Relaxed structures: SrGeP2O8

In SrGeP2O8, one P atom in 8 was replaced by Si or Sn. All runs used one cell of 48 atoms, in which the atoms and the lattice relaxed.

SrGeP2O8 (C2/m), relaxed in HSE06:
{"group": "C2/m", "cell": {"a": 7.916, "b": 5.083, "c": 7.381, "beta": 93.65}, "sites": [["Ge", "2c", 0, 0, 0.5], ["O", "4i", 0.1938, 0.5, 0.1036], ["O", "4i", 0.2285, 0, 0.5515], ["O", "8j", 0.0232, 0.252, 0.3147], ["P", "4i", 0.1355, 0.5, 0.2935], ["Sr", "2a", 0, 0, 0]]}

SrGeP2O8 (C2/m), relaxed in r2SCAN+D3(BJ)-ATM:
{"group": "C2/m", "cell": {"a": 7.81, "b": 5.086, "c": 7.316, "beta": 94.52}, "sites": [["Ge", "2c", 0, 0, 0.5], ["O", "4i", 0.1903, 0.5, 0.102], ["O", "4i", 0.2331, 0, 0.5463], ["O", "8j", 0.0163, 0.252, 0.3123], ["P", "4i", 0.1307, 0.5, 0.2928], ["Sr", "2a", 0, 0, 0]]}

Si substituting for P in SrGeP2O8 (C2/m), 1 in 8, spin-polarized, relaxed in HSE06:
48
Lattice="-0.4777 5.1181 7.3125 -0.4777 -5.1181 7.3125 7.9655 5.1181 0.0877" pbc="T T T"
O 0.084 -1.322 2.202
O 0.084 1.322 2.202
O 4.001 1.264 2.422
O 4.049 3.85 2.378
O 1.945 2.598 3.298
O 5.997 5.118 3.281
Ge -0.181 0 3.567
Ge 3.723 2.583 3.762
O 1.547 0 3.917
O 5.527 2.583 4.118
O 7.482 3.826 5.031
O 7.482 6.41 5.031
Si 2.577 0 5.106
O 3.444 1.359 5.137
O 3.444 3.878 5.091
P 6.565 2.59 5.226
P 2.522 5.118 5.234
P 6.565 7.646 5.226
O 1.896 0 6.645
O 6.042 2.653 6.642
O 1.955 5.118 6.625
O 6.042 7.583 6.642
Sr 7.441 0 7.372
Sr 3.595 2.66 7.41
Sr 7.313 5.118 7.369
Sr 3.595 7.577 7.41
O 1.106 -2.449 8.061
O 4.963 0 8.088
O 1.106 2.449 8.061
O 4.906 5.118 8.144
P 0.499 -2.518 9.437
P 0.499 2.518 9.437
P 4.455 0 9.506
O -0.444 -1.283 9.606
O -0.444 1.283 9.606
P 4.406 5.118 9.571
O 3.571 1.268 9.69
O 3.524 3.854 9.735
O 1.467 2.52 10.611
O 5.456 5.118 10.664
Ge 3.246 2.535 11.075
Ge 7.245 5.118 11.052
O 1.054 0 11.395
O 5.049 2.535 11.431
O 2.966 1.241 12.404
O 2.966 3.759 12.449
O 6.939 3.827 12.411
O 6.939 6.409 12.411

Si substituting for P in SrGeP2O8 (C2/m), 1 in 8, spin-polarized, relaxed in PBEsol:
48
Lattice="-0.5013 5.1273 7.2975 -0.5013 -5.1273 7.2975 7.8835 5.1273 0.0562" pbc="T T T"
Sr 3.987 2.581 0.055
O -0.014 -1.313 2.219
O -0.014 1.313 2.219
O 3.936 1.275 2.325
O 3.941 3.853 2.336
O 1.871 2.575 3.322
O 5.851 5.127 3.344
Ge -0.219 0 3.612
Ge 3.68 2.561 3.718
O 1.529 0 3.908
O 5.505 2.578 4.03
O 3.46 1.341 5.09
O 7.395 3.835 5.064
O 3.43 3.869 5.081
O 7.395 6.419 5.064
Si 2.515 0 5.175
P 6.489 2.567 5.204
P 2.506 5.127 5.198
P 6.489 7.687 5.204
O 5.931 2.56 6.614
O 1.894 5.127 6.582
O 5.931 7.694 6.614
O 1.909 0 6.678
Sr 7.334 0 7.326
Sr 7.359 5.127 7.33
Sr 3.486 2.546 7.352
O 1.021 -2.542 8.029
O 1.021 2.542 8.029
O 4.892 0 8.072
O 4.894 5.127 8.07
P 0.415 -2.555 9.421
P 0.415 2.555 9.421
O -0.5 -1.283 9.545
P 4.342 0 9.486
O -0.5 1.283 9.545
P 4.335 5.127 9.48
O 3.44 1.274 9.633
O 3.435 3.852 9.623
O 1.369 2.553 10.619
O 5.33 5.127 10.647
Ge -0.746 0 10.927
Ge 3.179 2.567 11.016
O 1.058 0 11.287
O 5.003 2.549 11.327
O 2.929 1.259 12.379
O 2.959 3.787 12.388
O 6.888 3.84 12.361
O 6.888 6.415 12.361

Si substituting for P in SrGeP2O8 (C2/m), 1 in 8, spin-polarized, relaxed in r2SCAN:
48
Lattice="-0.5159 5.1236 7.2924 -0.5159 -5.1236 7.2924 7.8876 5.1236 0.0407" pbc="T T T"
O 0.013 -1.322 2.202
O 0.013 1.322 2.202
O 3.953 3.854 2.334
O 3.919 1.266 2.367
O 1.877 2.593 3.301
O 5.879 5.124 3.284
Ge -0.209 0 3.575
Ge 3.668 2.581 3.719
O 1.528 0 3.881
O 5.48 2.578 4.041
O 7.407 3.829 4.999
O 7.407 6.418 4.999
Si 2.529 0 5.106
O 3.427 1.35 5.096
O 3.421 3.877 5.06
P 6.495 2.583 5.176
P 2.499 5.124 5.196
P 6.495 7.664 5.176
O 1.876 0 6.624
O 5.955 2.622 6.588
O 1.92 5.124 6.586
O 5.955 7.625 6.588
Sr 7.328 0 7.304
Sr 7.253 5.124 7.302
Sr 3.506 2.63 7.361
Sr 3.506 7.617 7.361
O 1.009 -2.484 8.026
O 4.856 0 8.042
O 1.009 2.484 8.026
O 4.817 5.124 8.085
P 0.402 -2.531 9.408
P 0.402 2.531 9.408
P 4.328 0 9.456
P 4.292 5.124 9.503
O -0.529 -1.283 9.562
O -0.529 1.283 9.562
O 3.437 1.269 9.627
O 3.403 3.857 9.659
O 1.361 2.531 10.594
O 5.314 5.124 10.629
Ge 3.152 2.543 11.011
Ge 7.113 5.124 10.971
O 1.013 0 11.314
O 4.964 2.545 11.333
O 6.848 3.831 12.335
O 6.848 6.416 12.335
O 2.905 1.246 12.352
O 2.911 3.774 12.388

Sn substituting for P in SrGeP2O8 (C2/m), 1 in 8, spin-polarized, relaxed in HSE06:
48
Lattice="-0.4601 5.1898 7.2819 -0.4601 -5.1898 7.2819 8.006 5.1898 0.1089" pbc="T T T"
O 0.06 1.397 2.119
O 4.08 3.908 2.369
O 4.024 1.269 2.506
O 6.03 5.19 3.238
O 1.964 2.632 3.292
Ge -0.204 0 3.449
O 1.531 0 3.627
Ge 3.769 2.66 3.785
O 5.604 2.667 4.078
O 7.582 3.884 4.975
O 7.582 6.496 4.975
O 3.483 3.977 5.07
O 3.572 1.561 5.241
P 6.643 2.656 5.186
P 2.54 5.19 5.214
P 6.643 7.724 5.186
Sn 2.467 0 5.252
O 6.123 2.771 6.603
O 1.968 5.19 6.604
O 6.123 7.608 6.603
O 1.71 0 7.103
Sr 7.484 0 7.33
Sr 7.196 5.19 7.342
Sr 3.666 2.813 7.422
Sr 3.666 7.566 7.422
O 1.198 -2.489 8.023
O 4.989 0 8.026
O 1.198 2.489 8.023
O 4.862 5.19 8.15
P 0.546 -2.543 9.381
P 4.482 0 9.444
P 0.546 2.543 9.381
O -0.4 3.793 9.401
O -0.386 -1.291 9.542
O -0.386 1.291 9.542
P 4.426 5.19 9.606
O 3.62 1.282 9.651
O 3.564 3.921 9.788
O 1.504 2.558 10.574
O 5.538 5.19 10.631
Ge -0.675 0 10.895
Ge 3.309 2.53 11.067
O 1.084 0 11.351
O 5.144 2.523 11.36
O 3.023 1.213 12.352
O 6.999 3.865 12.363
O 6.999 6.514 12.363
O 3.112 3.629 12.523

Sn substituting for P in SrGeP2O8 (C2/m), 1 in 8, spin-polarized, relaxed in PBEsol:
48
Lattice="-0.4833 5.1954 7.2578 -0.4833 -5.1954 7.2578 7.9242 5.1954 0.0777" pbc="T T T"
O -0.009 -1.393 2.088
O -0.009 1.393 2.088
O 3.981 3.903 2.336
O 3.944 1.283 2.431
O 1.883 2.624 3.315
O 5.911 5.195 3.269
Ge -0.218 0 3.443
O 1.542 0 3.559
Ge 3.716 2.638 3.765
O 5.572 2.663 4.007
O 7.533 3.892 4.957
O 7.533 6.498 4.957
O 3.462 3.968 5.076
O 3.56 1.529 5.21
P 6.585 2.65 5.151
P 2.511 5.195 5.191
P 6.585 7.741 5.151
Sn 2.358 0 5.289
O 6.058 2.746 6.577
O 1.887 5.195 6.57
O 6.058 7.645 6.577
O 1.677 0 7.119
Sr 7.356 0 7.258
Sr 7.146 5.195 7.271
Sr 3.619 2.755 7.381
Sr 3.619 7.635 7.381
O 1.144 -2.531 7.976
O 4.903 0 7.986
O 1.144 2.531 7.976
O 4.799 5.195 8.073
P 0.475 -2.554 9.344
P 0.475 2.554 9.344
P 4.367 0 9.406
O -0.457 -1.288 9.467
O -0.457 1.288 9.467
P 4.331 5.195 9.528
O 3.498 1.292 9.594
O 3.461 3.912 9.689
O 1.399 2.571 10.572
O 5.408 5.195 10.612
Ge -0.705 0 10.851
Ge 3.232 2.558 11.023
O 1.084 0 11.237
O 5.088 2.532 11.264
O 2.979 1.227 12.334
O 6.939 3.877 12.306
O 6.939 6.514 12.306
O 3.076 3.666 12.468

Sn substituting for P in SrGeP2O8 (C2/m), 1 in 8, spin-polarized, relaxed in r2SCAN:
48
Lattice="-0.4977 5.1923 7.2555 -0.4977 -5.1923 7.2555 7.9261 5.1923 0.0621" pbc="T T T"
O 0.001 -1.398 2.097
O 0.001 1.398 2.097
O 3.987 3.907 2.331
O 3.94 1.273 2.453
O 5.923 5.192 3.225
O 1.894 2.634 3.284
Ge -0.223 0 3.434
O 1.52 0 3.576
Ge 3.708 2.648 3.751
O 5.552 2.661 4.006
O 7.517 3.887 4.926
O 7.517 6.497 4.926
O 3.459 3.975 5.041
P 6.579 2.651 5.129
P 6.579 7.734 5.129
O 3.535 1.544 5.2
P 2.514 5.192 5.177
Sn 2.384 0 5.26
O 6.052 2.75 6.548
O 6.052 7.634 6.548
O 1.922 5.192 6.562
O 1.682 0 7.12
Sr 7.104 5.192 7.26
Sr 3.601 2.786 7.376
Sr 3.601 7.598 7.376
O 1.106 -2.497 7.968
O 4.869 0 7.967
O 1.106 2.497 7.968
O 4.77 5.192 8.09
P 0.453 -2.543 9.335
P 0.453 2.543 9.335
P 4.35 0 9.385
O -0.479 -1.288 9.485
O -0.479 1.288 9.485
P 4.307 5.192 9.54
O 3.489 1.285 9.587
O 3.442 3.919 9.708
O 1.397 2.559 10.54
O 5.393 5.192 10.6
Ge -0.729 0 10.853
Ge 3.211 2.544 11.006
O 1.045 0 11.258
O 5.055 2.532 11.262
O 2.961 1.217 12.297
O 6.911 3.866 12.276
O 6.911 6.518 12.276
O 3.037 3.648 12.456
Sr 6.858 5.192 14.5

Sn substituting for P in SrGeP2O8 (C2/m), 1 in 8, spin-polarized, relaxed in r2SCAN+D3(BJ)-ATM:
48
Lattice="-0.5102 5.187 7.2239 -0.5102 -5.187 7.2239 7.8795 5.187 0.0449" pbc="T T T"
O -0.023 -1.398 2.081
O -0.023 1.398 2.081
O 3.943 3.902 2.308
O 3.898 1.273 2.427
O 5.868 5.187 3.213
O 1.863 2.631 3.274
Ge -0.23 0 3.416
O 1.513 0 3.543
Ge 3.678 2.643 3.727
O 5.522 2.655 3.966
O 7.479 3.885 4.895
O 7.479 6.489 4.895
O 3.446 3.971 5.019
P 6.543 2.646 5.095
P 6.543 7.728 5.095
Sn 2.356 0 5.238
O 3.512 1.539 5.174
P 2.5 5.187 5.151
O 6.012 2.742 6.511
O 1.902 5.187 6.532
O 6.012 7.632 6.511
O 1.665 0 7.101
Sr 7.046 5.187 7.207
Sr 3.57 2.782 7.338
Sr 3.57 7.592 7.338
O 1.075 -2.498 7.923
O 4.817 0 7.917
O 1.075 2.498 7.923
O 4.723 5.187 8.041
P 0.418 -2.541 9.287
P 4.292 0 9.332
P 0.418 2.541 9.287
O -0.512 -1.286 9.434
O -0.512 1.286 9.434
O 3.433 1.285 9.532
P 4.253 5.187 9.488
O 3.388 3.914 9.651
O 1.353 2.556 10.497
O 5.329 5.187 10.557
Ge -0.745 0 10.803
Ge 3.167 2.544 10.951
O 1.03 0 11.191
O 5.012 2.532 11.19
O 2.935 1.216 12.243
O 6.865 3.862 12.209
O 6.865 6.512 12.209
O 3.002 3.648 12.398
Sr 6.785 5.187 14.416
